Mg9Zn2CdO12 (C2/m)

Mg9Zn2CdO12 was modelled from Mg3ZnO4 (P21/m; itself made from MgO by substitution) by relaxing it anew from a structure of space group R-3m, then replacing 33.3% of the Zn by Cd in an ordered pattern.

How was it computed?
The geometry is from PBE (VASP, 520 eV cutoff) under symmetry constraints. Single-point runs followed with the hybrid PBE0@PBE (GPAW). Values from the machine-learned potential MACE-MPA-0 follow a separate relaxation.

Computing times, on virtual CPUs of a shared server
Method | k-points | One run
PBE (VASP) | 5×5×2 | not given
LAK (VASP) | 5×5×2 | not given
PBE0@PBE (GPAW) | 3×3×1 | 3.8 min on 6 CPUs
MACE-MPA-0 | n/a | 1.2 s on 1 CPU
One run is the wall time to compute the 24-atom cell from scratch, at fixed geometry with those k-points, plus any analysis of its bands, orbitals and charges, which differs between methods.

Where are the atoms?
{"space_group": "C2/m (No. 12)", "abc_angstrom": [5.282, 9.149, 10.136], "angles": [90, 100, 90], "sites": [["O", "8j", 0.1267, 0.3337, 0.379], ["O", "4i", 0.1246, 0, 0.3754], ["O", "8j", 0.3715, 0.3258, 0.1367], ["O", "4i", 0.3939, 0, 0.1366], ["Mg", "8j", 0.2522, 0.167, 0.2554], ["Mg", "4i", 0.2488, 0, 0.7446], ["Mg", "4h", 0, 0.1673, 0.5], ["Mg", "2d", 0, 0.5, 0.5], ["Cd", "2a", 0, 0, 0], ["Zn", "4g", 0, 0.3333, 0]]}

What does the calculation predict?
Property | PBE | PBE0@PBE | MACE-MPA-0
Band gap (eV) | 2.76 | 5.15 | n/a
Formation energy (eV/atom) | −2.323 | n/a | −2.439
Volume per atom (Å³) | 10.05 | n/a | 10.07
Bulk modulus (GPa) | n/a | n/a | 149

In PBE the gap is nearly direct in this ordered cell; the valence edge is mainly O p.

What is known of its stability?
At 0 K, MACE-MPA-0 finds no imaginary vibration at the zone centre. Its PBE energy of mixing from Mg3ZnO4 and Mg3CdO4 in the R-3m structure is +11 meV/atom.